Relaxed structures: In6N3PAs2

One point defect at a time was put into In6N3PAs2: P-on-N antisite (site 1 of 3); In-on-As antisite (site 2 of 2); In vacancy (site 6 of 6). The perfect cell has 36 atoms. Its lattice was held, and the atoms relaxed.

In6N3PAs2 (Cm), relaxed in PBEsol:
{"group": "Cm", "cell": {"a": 14.404, "b": 3.834, "c": 9.343, "beta": 105.68}, "sites": [["As", "2a", 0.0186, 0, 0.6368], ["As", "2a", 0.3971, 0, 0.9383], ["In", "2a", 0.0577, 0.5, 0.1508], ["In", "2a", 0.1381, 0.5, 0.708], ["In", "2a", 0.2227, 0, 0.439], ["In", "2a", 0.2757, 0, 0.093], ["In", "2a", 0.3758, 0.5, 0.7511], ["In", "2a", 0.4348, 0.5, 0.3602], ["N", "2a", 0.0713, 0, 0.2792], ["N", "2a", 0.2408, 0.5, 0.5726], ["N", "2a", 0.346, 0, 0.3278], ["P", "2a", 0.1725, 0.5, 0.9923]]}

In6N3PAs2 (Cm), relaxed in r2SCAN+D3(BJ)-ATM:
{"group": "Cm", "cell": {"a": 14.383, "b": 3.867, "c": 9.303, "beta": 105.82}, "sites": [["As", "2a", 0.0194, 0, 0.6375], ["As", "2a", 0.3968, 0, 0.9368], ["In", "2a", 0.0572, 0.5, 0.1514], ["In", "2a", 0.1377, 0.5, 0.7079], ["In", "2a", 0.2226, 0, 0.439], ["In", "2a", 0.2757, 0, 0.0924], ["In", "2a", 0.3762, 0.5, 0.751], ["In", "2a", 0.4345, 0.5, 0.3602], ["N", "2a", 0.0708, 0, 0.2785], ["N", "2a", 0.2405, 0.5, 0.5719], ["N", "2a", 0.3464, 0, 0.3284], ["P", "2a", 0.1731, 0.5, 0.994]]}

A neutral P-on-N antisite (site 1 of 3) in In6N3PAs2 (Cm), 36-atom cell, relaxed in r2SCAN:
36
Lattice="-7.2102 -5.8241 0.0089 7.2102 -5.8241 -0.0089 -2.5237 0 8.9802" pbc="T T T"
P 2.502 -5.824 0.089
In 3.745 -7.805 0.806
In -3.433 -5.824 0.798
In 3.745 -3.843 0.806
In 0.435 -9.717 1.35
In 0.435 -1.931 1.35
In 0.42 -5.824 1.427
N 0.31 -7.808 2.48
N -6.913 -5.824 2.493
N 0.31 -3.841 2.48
N -3.014 -9.649 2.912
N -3.026 -5.824 2.917
N -3.014 -1.999 2.912
In -1.829 -7.753 3.217
In 5.315 -5.824 3.207
In -1.829 -3.895 3.217
In 2.125 -7.957 3.827
In 2.125 -3.691 3.827
In -5.108 -5.824 3.913
N -5.192 -7.701 5.113
N -5.192 -3.947 5.113
P 2.026 -5.824 5.201
As -1.383 -7.811 5.717
As -8.478 -5.824 5.693
As -1.383 -3.837 5.717
In 0.209 -9.7 6.334
In 0.209 -1.948 6.334
In -0.079 -5.824 6.574
In -3.711 -7.769 6.72
In -3.711 -3.88 6.72
In 3.776 -5.824 6.99
As -3.808 -5.824 8.397
As -3.844 -9.638 8.457
As -3.844 -2.01 8.457
P -7.228 -7.744 8.909
P -7.228 -3.904 8.909

A neutral P-on-N antisite (site 1 of 3) in In6N3PAs2 (Cm), 36-atom cell, relaxed in PBEsol:
36
Lattice="-7.202 -5.7506 0.0058 7.202 -5.7506 -0.0058 -2.517 0 8.9973" pbc="T T T"
P 2.482 -5.751 0.073
In 3.727 -7.71 0.814
In -3.427 -5.751 0.793
In 3.727 -3.791 0.814
In 0.44 -9.594 1.354
In 0.42 -5.751 1.424
In 0.44 -1.908 1.354
N 0.316 -7.705 2.497
N -6.903 -5.751 2.507
N 0.316 -3.797 2.497
N -3.02 -9.53 2.913
N -3.026 -5.751 2.911
N -3.02 -1.971 2.913
In -1.825 -7.654 3.218
In 5.305 -5.751 3.213
In -1.825 -3.847 3.218
In 2.124 -7.845 3.84
In 2.124 -3.656 3.84
In -5.097 -5.751 3.911
N -5.175 -7.604 5.12
N -5.175 -3.897 5.12
P 2.046 -5.751 5.249
As -1.379 -7.72 5.714
As -8.479 -5.751 5.695
As -1.379 -3.781 5.714
In 0.23 -9.583 6.346
In 0.23 -1.918 6.346
In -0.07 -5.751 6.587
In -3.699 -7.673 6.721
In -3.699 -3.828 6.721
In 3.79 -5.751 7.04
As -3.797 -5.751 8.414
As -3.842 -9.497 8.496
As -3.842 -2.004 8.496
P -7.234 -7.641 8.902
P -7.234 -3.86 8.902

A neutral P-on-N antisite (site 1 of 3) in In6N3PAs2 (Cm), 36-atom cell, relaxed in r2SCAN+D3(BJ)-ATM:
36
Lattice="-7.1915 -5.8003 0.0122 7.1915 -5.8003 -0.0122 -2.5214 0 8.9551" pbc="T T T"
P 2.487 -5.8 0.087
In 3.729 -7.774 0.802
In -3.428 -5.8 0.796
In 3.729 -3.826 0.802
In 0.429 -9.678 1.348
In 0.429 -1.923 1.348
In 0.413 -5.8 1.425
N 0.307 -7.775 2.475
N -6.898 -5.8 2.492
N 0.307 -3.826 2.475
N -3.008 -9.611 2.906
N -3.02 -5.8 2.911
N -3.008 -1.99 2.906
In -1.827 -7.72 3.207
In 5.296 -5.8 3.193
In -1.827 -3.88 3.207
In 2.119 -7.923 3.814
In 2.119 -3.677 3.814
In -5.096 -5.8 3.901
N -5.176 -7.67 5.099
N -5.176 -3.931 5.099
P 2.026 -5.8 5.188
As -1.378 -7.78 5.699
As -8.454 -5.8 5.678
As -1.378 -3.821 5.699
In 0.214 -9.66 6.316
In 0.214 -1.94 6.316
In -0.074 -5.8 6.555
In -3.698 -7.737 6.701
In -3.698 -3.863 6.701
In 3.774 -5.8 6.972
As -3.843 -9.597 8.436
As -3.804 -5.8 8.375
As -3.843 -2.003 8.436
P -7.224 -7.711 8.883
P -7.224 -3.889 8.883

A neutral In-on-As antisite (site 2 of 2) in In6N3PAs2 (Cm), 36-atom cell, relaxed in r2SCAN:
36
Lattice="-7.2102 -5.8241 0.0089 7.2102 -5.8241 -0.0089 -2.5237 0 8.9802" pbc="T T T"
In -3.495 -5.818 0.81
In 3.733 -3.829 0.801
In 3.696 -7.643 1.036
In 0.473 -9.707 1.359
In 0.424 -5.812 1.376
In 0.44 -1.954 1.564
N 0.297 -7.767 2.478
N -6.867 -5.788 2.559
N 0.329 -3.925 2.568
N -3.049 -9.691 2.93
N -3.049 -5.826 2.925
N -3.092 -1.923 3.12
In -1.864 -7.76 3.218
In -1.875 -3.891 3.237
In 5.365 -5.779 3.259
In 2.108 -3.887 3.942
In 2.026 -7.773 3.959
In -5.099 -5.831 3.951
N 1.955 -5.811 5.065
N -5.239 -3.909 5.09
N -5.179 -7.772 5.15
As -1.352 -7.778 5.711
As -1.289 -3.907 5.705
As -8.539 -5.792 5.767
In 0.186 -1.931 6.325
In 0.2 -9.684 6.377
In 0.182 -5.859 6.36
In 3.463 -5.9 6.592
In -3.673 -3.892 6.58
In -3.691 -7.801 6.771
As -3.832 -9.812 8.405
As -3.857 -5.785 8.391
In -3.833 -2.01 8.485
P -7.309 -7.737 8.923
P -0.021 -5.793 8.932
P -7.126 -3.777 8.961

A neutral In-on-As antisite (site 2 of 2) in In6N3PAs2 (Cm), 36-atom cell, relaxed in PBEsol:
36
Lattice="-7.202 -5.7506 0.0058 7.202 -5.7506 -0.0058 -2.517 0 8.9973" pbc="T T T"
In -3.507 -5.699 0.792
In 3.746 -3.704 0.818
In 3.648 -7.361 1.062
In 0.502 -9.569 1.34
In 0.433 -5.726 1.388
In 0.484 -1.931 1.611
N 0.3 -7.662 2.475
N -6.852 -5.705 2.561
N 0.387 -3.888 2.611
N -3.038 -9.556 2.936
N -3.048 -5.734 2.903
N -3.094 -1.87 3.113
In -1.857 -7.641 3.212
In -1.868 -3.811 3.164
In 5.374 -5.679 3.305
In -5.079 -5.78 3.938
In 2.013 -7.671 3.96
In 2.151 -3.869 3.996
N 1.987 -5.784 5.138
N -5.266 -3.876 5.069
N -5.152 -7.679 5.17
As -1.261 -3.842 5.631
As -1.375 -7.681 5.709
As -8.608 -5.722 5.834
In 0.179 -5.791 6.347
In 0.202 -1.876 6.311
In 0.19 -9.573 6.383
In -3.639 -3.876 6.449
In -3.693 -7.73 6.809
In 3.401 -6.043 6.75
As -3.814 -9.756 8.43
As -3.842 -5.664 8.408
In -3.871 -2.35 8.644
P 0.152 -9.366 8.939
P -7.335 -7.592 8.899
P -0.064 -5.599 8.888

A neutral In-on-As antisite (site 2 of 2) in In6N3PAs2 (Cm), 36-atom cell, relaxed in r2SCAN+D3(BJ)-ATM:
36
Lattice="-7.1915 -5.8003 0.0122 7.1915 -5.8003 -0.0122 -2.5214 0 8.9551" pbc="T T T"
In -3.493 -5.79 0.809
In 3.72 -3.813 0.796
In 3.681 -7.606 1.03
In 0.464 -9.67 1.356
In 0.413 -5.787 1.373
In 0.442 -1.945 1.554
N 0.289 -7.736 2.471
N -6.851 -5.765 2.559
N 0.326 -3.908 2.563
N -3.043 -9.652 2.925
N -3.044 -5.801 2.92
N -3.086 -1.914 3.116
In -1.863 -7.727 3.21
In 5.349 -5.757 3.244
In -1.874 -3.871 3.224
In 2.016 -7.742 3.943
In -5.085 -5.809 3.943
In 2.104 -3.87 3.929
N 1.952 -5.789 5.047
N -5.16 -7.742 5.137
N -5.224 -3.893 5.075
As -1.35 -7.744 5.697
As -1.281 -3.895 5.685
As -8.512 -5.767 5.751
In 0.19 -5.839 6.346
In 0.19 -1.925 6.305
In 0.205 -9.64 6.363
In 3.462 -5.887 6.567
In -3.657 -3.872 6.559
In -3.679 -7.772 6.76
As -3.83 -9.783 8.383
As -3.857 -5.755 8.368
In -3.833 -2.006 8.469
P -7.297 -7.704 8.893
P -0.04 -5.766 8.905
P -7.125 -3.756 8.939

A neutral In vacancy (site 6 of 6) in In6N3PAs2 (Cm), 36-atom cell, relaxed in r2SCAN:
35
Lattice="-7.2102 -5.8241 0.0089 7.2102 -5.8241 -0.0089 -2.5237 0 8.9802" pbc="T T T"
In 3.416 -7.684 0.797
In 3.416 -3.964 0.797
In -3.107 -5.824 0.906
In 0.485 -9.846 1.348
In 0.485 -1.803 1.348
N 0.358 -8.153 2.604
N -6.865 -5.824 2.557
N 0.358 -3.496 2.604
N -3.138 -9.748 2.858
N -3.138 -1.9 2.858
N -2.907 -5.824 3.003
In -1.732 -7.878 3.136
In 5.302 -5.824 3.15
In -1.732 -3.771 3.136
In 2.043 -7.81 3.913
In 2.043 -3.838 3.913
In -5.016 -5.824 3.965
N 1.935 -5.824 5.104
N -5.103 -7.694 5.242
N -5.103 -3.954 5.242
As -1.379 -7.878 5.67
As -8.63 -5.824 5.677
As -1.379 -3.77 5.67
In 0.073 -5.824 6.233
In 0.239 -9.761 6.312
In 0.239 -1.887 6.312
In 3.431 -5.824 6.676
In -3.644 -7.728 6.871
In -3.644 -3.921 6.871
As -4.004 -9.783 8.496
As -4.004 -1.865 8.496
As -3.041 -5.824 8.7
P -0.604 -5.824 8.784
P -7.089 -7.6 8.881
P -7.089 -4.049 8.881

A neutral In vacancy (site 6 of 6) in In6N3PAs2 (Cm), 36-atom cell, relaxed in PBEsol:
35
Lattice="-7.202 -5.7506 0.0058 7.202 -5.7506 -0.0058 -2.517 0 8.9973" pbc="T T T"
In 3.404 -7.583 0.805
In 3.404 -3.919 0.805
In -3.092 -5.751 0.907
In 0.49 -9.711 1.347
In 0.49 -1.79 1.347
N 0.367 -8.018 2.6
N -6.85 -5.751 2.565
N 0.367 -3.483 2.6
N -3.136 -9.62 2.86
N -3.136 -1.881 2.86
N -2.903 -5.751 3.008
In -1.727 -7.777 3.137
In -1.727 -3.724 3.137
In 5.302 -5.751 3.152
In 2.044 -7.711 3.927
In 2.044 -3.791 3.927
In -5.011 -5.751 3.965
N 1.939 -5.751 5.123
N -5.089 -7.602 5.249
N -5.089 -3.9 5.249
As -1.392 -7.791 5.674
As -8.623 -5.751 5.675
As -1.392 -3.71 5.674
In 0.075 -5.751 6.246
In 0.256 -9.637 6.332
In 0.256 -1.864 6.332
In 3.432 -5.751 6.694
In -3.644 -7.619 6.891
In -3.644 -3.882 6.891
As -4.002 -9.659 8.529
As -4.002 -1.842 8.529
As -3.03 -5.751 8.735
P -0.596 -5.751 8.782
P -7.086 -7.493 8.885
P -7.086 -4.008 8.885

A neutral In vacancy (site 6 of 6) in In6N3PAs2 (Cm), 36-atom cell, relaxed in r2SCAN+D3(BJ)-ATM:
35
Lattice="-7.1915 -5.8003 0.0122 7.1915 -5.8003 -0.0122 -2.5214 0 8.9551" pbc="T T T"
In 3.4 -7.652 0.796
In 3.4 -3.949 0.796
In -3.091 -5.8 0.904
In 0.481 -9.803 1.339
In 0.481 -1.798 1.339
N 0.358 -8.106 2.587
N -6.848 -5.8 2.555
N 0.358 -3.494 2.587
N -3.13 -9.706 2.855
N -3.13 -1.894 2.855
N -2.9 -5.8 3
In -1.729 -7.843 3.126
In 5.289 -5.8 3.135
In -1.729 -3.758 3.126
In 2.037 -7.776 3.902
In 2.037 -3.824 3.902
In -5.004 -5.8 3.951
N 1.927 -5.8 5.088
N -5.089 -7.664 5.225
N -5.089 -3.937 5.225
As -1.381 -7.85 5.656
As -8.608 -5.8 5.663
As -1.381 -3.75 5.656
In 0.068 -5.8 6.217
In 0.241 -9.721 6.295
In 0.241 -1.879 6.295
In 3.424 -5.8 6.655
In -3.637 -7.694 6.855
In -3.637 -3.906 6.855
As -4.004 -9.743 8.474
As -4.004 -1.858 8.474
As -3.039 -5.8 8.682
P -0.614 -5.8 8.764
P -7.077 -7.564 8.857
P -7.077 -4.036 8.857
